Relaxed structures: In3GaTe4

In In3GaTe4, every Te atom was replaced by P, S or Se. Each began in the structure of In3GaTe4, and the atoms and the lattice relaxed within its symmetry.

In3GaP4 (Cmmm), unstable to distortion according to a learned potential, relaxed in PBEsol:
{"group": "Cmmm", "cell": {"a": 7.617, "b": 10.751, "c": 3.788}, "sites": [["Ga", "2c", 0, 0.5, 0.5], ["In", "2d", 0, 0, 0.5], ["In", "4e", 0.25, 0.25, 0], ["P", "4g", 0.2344, 0.5, 0], ["P", "4j", 0, 0.2581, 0.5]]}

In3GaP4 (Cmmm), unstable to distortion according to a learned potential, relaxed in r2SCAN:
{"group": "Cmmm", "cell": {"a": 7.677, "b": 10.821, "c": 3.812}, "sites": [["Ga", "2c", 0, 0.5, 0.5], ["In", "2d", 0, 0, 0.5], ["In", "4e", 0.25, 0.25, 0], ["P", "4g", 0.236, 0.5, 0], ["P", "4j", 0, 0.2583, 0.5]]}

In3GaS4 (Cmmm), unstable to distortion according to a learned potential, relaxed in r2SCAN:
{"group": "Cmmm", "cell": {"a": 7.98, "b": 11.212, "c": 3.915}, "sites": [["Ga", "2c", 0, 0.5, 0.5], ["In", "2d", 0, 0, 0.5], ["In", "4e", 0.25, 0.25, 0], ["S", "4g", 0.2317, 0, 0], ["S", "4j", 0, 0.2415, 0.5]]}

In3GaSe4 (Cmmm), held on the lattice of In3GaTe4, relaxed in PBEsol:
{"group": "Cmmm", "cell": {"a": 8.554, "b": 12.157, "c": 4.319}, "sites": [["Ga", "2c", 0, 0.5, 0.5], ["In", "2d", 0, 0, 0.5], ["In", "4e", 0.25, 0.25, 0], ["Se", "4g", 0.2281, 0, 0], ["Se", "4j", 0, 0.2383, 0.5]]}

In3GaSe4 (Cmmm), held on the lattice of In3GaTe4, relaxed in r2SCAN:
{"group": "Cmmm", "cell": {"a": 8.69, "b": 12.345, "c": 4.346}, "sites": [["Ga", "2c", 0, 0.5, 0.5], ["In", "2d", 0, 0, 0.5], ["In", "4e", 0.25, 0.25, 0], ["Se", "4g", 0.2236, 0, 0], ["Se", "4j", 0, 0.2345, 0.5]]}
